Relaxed structures: Pd2NiAu3Sn6

Films of Pd2NiAu3Sn6 with (110) faces were cut to different thicknesses. Each has the bulk's composition, and bare surfaces. Indices refer to the conventional cell of the ordered crystal (C2/m). On the hexagonal axes of the simpler crystal in which Ni and Pd aren't told apart, (110) is of the type {21-30}. The in-plane lattice was held at the bulk's, and all atoms relaxed.

The (110) surface of Pd2NiAu3Sn6 (C2/m), 4.0 Å film, relaxed in r2SCAN:
12
Lattice="5.5507 -0.0001 0 -0.0226 11.0005 0 0 0 16.6276" pbc="T T F"
Sn 1.357 4.72 6.574
Sn 4.361 1.18 7.151
Sn 4.34 8.262 7.15
Au 2.771 3.114 8.311
Pd -0.005 3.252 8.319
Pd 5.533 6.189 8.309
Au 2.757 6.328 8.317
Au 2.753 10.221 8.314
Ni 5.528 10.221 8.314
Sn 1.189 1.179 9.477
Sn 1.168 8.262 9.477
Sn 4.171 4.722 10.054

The (110) surface of Pd2NiAu3Sn6 (C2/m), 4.0 Å film, relaxed in PBEsol:
12
Lattice="5.5048 0 0 -0.0222 10.9528 0 0 0 16.6276" pbc="T T F"
Sn 1.312 4.697 6.523
Sn 4.296 1.2 7.208
Sn 4.276 8.203 7.205
Au 2.748 3.18 8.312
Pd -0.005 3.268 8.32
Pd 5.487 6.133 8.307
Au 2.735 6.221 8.315
Au 2.73 10.177 8.314
Ni 5.483 10.177 8.314
Sn 1.207 1.198 9.422
Sn 1.186 8.201 9.42
Sn 4.171 4.704 10.104

The (110) surface of Pd2NiAu3Sn6 (C2/m), 12.1 Å film, relaxed in r2SCAN:
36
Lattice="5.5507 -0.0001 0 -0.0226 11.0005 0 0 0 24.7262" pbc="T T F"
Sn 4.254 0.853 6.74
Au 2.725 3.192 7.112
Pd 5.52 3.183 7.068
Sn 1.179 5.577 7.332
Sn 4.535 7.915 7.824
Au 2.74 10.16 8.357
Ni 5.483 10.253 8.377
Sn 1.213 1.459 8.703
Sn 4.272 3.996 9.246
Au 2.804 6.426 9.45
Pd 0.041 6.253 9.827
Sn 1.178 8.713 10.093
Sn 4.383 10.969 10.581
Au 2.768 2.23 10.893
Pd 0.002 2.463 11.134
Sn 1.525 4.725 11.451
Sn 4.229 7.161 11.922
Au 2.753 9.442 12.363
Ni 5.528 9.442 12.363
Sn 1.299 0.721 12.804
Sn 4.003 3.158 13.276
Pd 5.526 5.42 13.592
Au 2.76 5.653 13.833
Sn 1.123 7.914 14.145
Sn 4.328 10.171 14.634
Pd 5.487 1.63 14.9
Au 2.724 1.457 15.276
Sn 1.256 3.887 15.48
Sn 4.316 6.424 16.023
Ni 0.022 8.63 16.349
Au 2.765 8.724 16.369
Sn 0.97 10.968 16.902
Sn 4.349 2.306 17.394
Au 2.803 4.691 17.614
Pd 0.008 4.699 17.658
Sn 1.274 7.03 17.987

The (110) surface of Pd2NiAu3Sn6 (C2/m), 12.1 Å film, relaxed in PBEsol:
36
Lattice="5.5048 0 0 -0.0222 10.9528 0 0 0 24.7262" pbc="T T F"
Sn 4.215 0.854 6.781
Au 2.705 3.186 7.128
Pd 5.477 3.172 7.088
Sn 1.176 5.547 7.358
Sn 4.482 7.886 7.841
Au 2.71 10.097 8.36
Ni 5.452 10.201 8.382
Sn 1.21 1.456 8.724
Sn 4.235 3.977 9.267
Au 2.779 6.398 9.482
Pd 0.038 6.233 9.826
Sn 1.173 8.674 10.114
Sn 4.333 10.913 10.577
Au 2.748 2.224 10.902
Pd 0.003 2.435 11.13
Sn 1.496 4.701 11.458
Sn 4.193 7.129 11.924
Au 2.73 9.401 12.363
Ni 5.483 9.401 12.363
Sn 1.29 0.72 12.802
Sn 3.986 3.148 13.269
Pd 5.479 5.414 13.597
Au 2.735 5.625 13.824
Sn 1.128 7.889 14.149
Sn 4.288 10.128 14.612
Pd 5.445 1.616 14.9
Au 2.704 1.451 15.244
Sn 1.247 3.872 15.459
Sn 4.273 6.392 16.002
Ni 0.009 8.601 16.344
Au 2.75 8.704 16.367
Sn 0.978 10.916 16.885
Sn 4.306 2.302 17.368
Pd 0.006 4.677 17.639
Au 2.777 4.663 17.598
Sn 1.268 6.995 17.945
